Relaxed structures: BaCaAu2

One point defect at a time was put into BaCaAu2: Au-on-Ca antisite; Ca-on-Ba antisite; Ca-on-Au antisite. The perfect cell has 32 atoms. Its lattice was held, and the atoms relaxed.

BaCaAu2 (Fm-3m), relaxed in PBEsol (VASP):
{"group": "Fm-3m", "cell": {"a": 7.537}, "sites": [["Au", "8c", 0.25, 0.25, 0.25], ["Ba", "4a", 0, 0, 0], ["Ca", "4b", 0, 0, 0.5]]}

A neutral Au-on-Ca antisite in BaCaAu2 (Fm-3m), 32-atom cell, relaxed in r2SCAN (VASP):
{"group": "Fm-3m", "cell": {"a": 15.312}, "sites": [["Au", "4b", 0, 0, 0.5], ["Au", "32f", 0.1217, 0.1217, 0.1217], ["Au", "32f", 0.1338, 0.1338, 0.3662], ["Ba", "8c", 0.25, 0.25, 0.25], ["Ba", "24e", 0, 0, 0.2658], ["Ca", "4a", 0, 0, 0], ["Ca", "24d", 0, 0.25, 0.25]]}

A neutral Au-on-Ca antisite in BaCaAu2 (Fm-3m), 32-atom cell, relaxed in PBEsol (VASP):
{"group": "Fm-3m", "cell": {"a": 15.073}, "sites": [["Au", "4b", 0, 0, 0.5], ["Au", "32f", 0.1219, 0.1219, 0.1219], ["Au", "32f", 0.1324, 0.1324, 0.3676], ["Ba", "8c", 0.25, 0.25, 0.25], ["Ba", "24e", 0, 0, 0.2647], ["Ca", "4a", 0, 0, 0], ["Ca", "24d", 0, 0.25, 0.25]]}

A neutral Ca-on-Ba antisite in BaCaAu2 (Fm-3m), 32-atom cell, relaxed in r2SCAN (VASP):
{"group": "Fm-3m", "cell": {"a": 15.312}, "sites": [["Au", "32f", 0.1163, 0.1163, 0.1163], ["Au", "32f", 0.1254, 0.1254, 0.3746], ["Ba", "4b", 0, 0, 0.5], ["Ba", "24d", 0, 0.25, 0.25], ["Ca", "4a", 0, 0, 0], ["Ca", "8c", 0.25, 0.25, 0.25], ["Ca", "24e", 0, 0, 0.2455]]}

A neutral Ca-on-Ba antisite in BaCaAu2 (Fm-3m), 32-atom cell, relaxed in PBEsol (VASP):
{"group": "Fm-3m", "cell": {"a": 15.073}, "sites": [["Au", "32f", 0.1167, 0.1167, 0.1167], ["Au", "32f", 0.1251, 0.1251, 0.3749], ["Ba", "4b", 0, 0, 0.5], ["Ba", "24d", 0, 0.25, 0.25], ["Ca", "4a", 0, 0, 0], ["Ca", "8c", 0.25, 0.25, 0.25], ["Ca", "24e", 0, 0, 0.2468]]}

A neutral Ca-on-Au antisite in BaCaAu2 (Fm-3m), 32-atom cell, relaxed in r2SCAN (VASP):
{"group": "F-43m", "cell": {"a": 15.312}, "sites": [["Au", "4b", 0, 0, 0.5], ["Au", "4c", 0.25, 0.25, 0.25], ["Au", "4d", 0.25, 0.25, 0.75], ["Au", "24f", 0, 0, 0.2282], ["Au", "24g", 0.0017, 0.25, 0.75], ["Ba", "16e", 0.1228, 0.1228, 0.6228], ["Ba", "16e", 0.1312, 0.1312, 0.1312], ["Ca", "4a", 0, 0, 0], ["Ca", "16e", 0.123, 0.123, 0.377], ["Ca", "16e", 0.1342, 0.1342, 0.8658]]}

A neutral Ca-on-Au antisite in BaCaAu2 (Fm-3m), 32-atom cell, relaxed in PBEsol (VASP):
{"group": "F-43m", "cell": {"a": 15.073}, "sites": [["Au", "4b", 0, 0, 0.5], ["Au", "4c", 0.25, 0.25, 0.25], ["Au", "4d", 0.25, 0.25, 0.75], ["Au", "24f", 0, 0, 0.2313], ["Au", "24g", 0.0015, 0.25, 0.75], ["Ba", "16e", 0.1229, 0.1229, 0.6229], ["Ba", "16e", 0.1308, 0.1308, 0.1308], ["Ca", "4a", 0, 0, 0], ["Ca", "16e", 0.1233, 0.1233, 0.3767], ["Ca", "16e", 0.1338, 0.1338, 0.8662]]}
